Computed properties of Co2Cr3O5 (R-3m)

This crystal was derived from Co2Ni3O5 (R-3m; itself made from NiO by substitution) by replacing Ni by Cr.

The geometry is from PBE (VASP, 520 eV cutoff) under symmetry constraints. Values from the machine-learned potential MACE-MPA-0 follow a separate relaxation.

Computing times, on virtual CPUs of a shared server
Method | k-points | One run
PBE (VASP) | 11×11×11 | 2.7 min on 16 CPUs
MACE-MPA-0 | n/a | under 1 s on 1 CPU
One run is the wall time to compute the 10-atom cell from scratch, at fixed geometry with those k-points, plus any analysis of its bands, orbitals and charges, which differs between methods.

A machine-learned potential finds that this structure, once disturbed, distorts and gains at least 83 meV per atom. The density of states is a broadened average over interpolated bands, and can be 20% or more from the value at the Fermi level itself. In a related crystal, the spin moment per atom still moved on a denser k-mesh. PBE often misses the gap of magnetic compounds like this one. The spins were started parallel, and another order may lie lower.

The crystal is trigonal, R-3m (No. 166, hexagonal axes), with a = 3.066 Å, c = 36.639 Å. Its sites are O 6c (0, 0, 0.0971), 3b (0, 0, 1/2), 6c (0, 0, 0.2968); Co 6c (0, 0, 0.1978); Cr 6c (0, 0, 0.4034), 3a (0, 0, 0).

At 0 K, MACE-MPA-0 finds it unstable, with imaginary vibration at the zone centre (down to 324i cm⁻¹).

Property | Method and value
Formation energy (eV/atom) | PBE gives −0.976
Spin moment per atom (μB) | PBE gives 1.53
Volume per atom (Å³) | PBE gives 9.95, MACE-MPA-0 gives 10.76
Density of states at E_F (states/eV per atom) | PBE gives 0.92

It has no band gap in PBE, and the states at the Fermi level are mainly Co d and Cr d.